Relaxed structures: Ni2SiO4

Biaxial strain was applied to Ni2SiO4 in the (111) plane. Positive strain is tensile. Indices refer to the conventional cell of the ordered crystal (Fd-3m). The atoms and the rest of the lattice relaxed, so that the only stress is the imposed one.

Ni2SiO4 (Fd-3m), -2.4% biaxial strain in the (111) plane, spin-polarized, relaxed in PBEsol (VASP):
{"group": "R-3m", "cell": {"a": 5.536, "c": 14.238}, "sites": [["Ni", "3b", 0, 0, 0.5], ["Ni", "9e", 0, 0.5, 0], ["O", "6c", 0, 0, 0.2419], ["O", "18h", 0.0099, 0.505, 0.7513], ["Si", "6c", 0, 0, 0.1254]]}

Ni2SiO4 (Fd-3m), -1.2% biaxial strain in the (111) plane, spin-polarized, relaxed in PBEsol (VASP):
{"group": "R-3m", "cell": {"a": 5.604, "c": 14.063}, "sites": [["Ni", "3a", 0, 0, 0], ["Ni", "9d", 0, 0.5, 0.5], ["O", "6c", 0, 0, 0.2566], ["O", "18h", 0.0118, 0.5059, 0.2515], ["Si", "6c", 0, 0, 0.3748]]}

Ni2SiO4 (Fd-3m), +1.2% biaxial strain in the (111) plane, spin-polarized, relaxed in PBEsol (VASP):
{"group": "R-3m", "cell": {"a": 5.74, "c": 13.731}, "sites": [["Ni", "3a", 0, 0, 0], ["Ni", "9d", 0, 0.5, 0.5], ["O", "6c", 0, 0, 0.2537], ["O", "18h", 0.0154, 0.5077, 0.2519], ["Si", "6c", 0, 0, 0.3752]]}

Ni2SiO4 (Fd-3m), +2.4% biaxial strain in the (111) plane, spin-polarized, relaxed in PBEsol (VASP):
{"group": "R-3m", "cell": {"a": 5.808, "c": 13.574}, "sites": [["Ni", "3a", 0, 0, 0], ["Ni", "9d", 0, 0.5, 0.5], ["O", "6c", 0, 0, 0.2523], ["O", "18h", 0.0173, 0.5086, 0.2521], ["Si", "6c", 0, 0, 0.3754]]}

Ni2SiO4 (Fd-3m), +2.4% biaxial strain in the (111) plane, other dimensions held, spin-polarized, relaxed in PBEsol (VASP):
{"group": "R-3m", "cell": {"a": 5.808, "c": 13.894}, "sites": [["Ni", "3a", 0, 0, 0], ["Ni", "9d", 0, 0.5, 0.5], ["O", "6c", 0, 0, 0.254], ["O", "18h", 0.0167, 0.5084, 0.2521], ["Si", "6c", 0, 0, 0.3751]]}
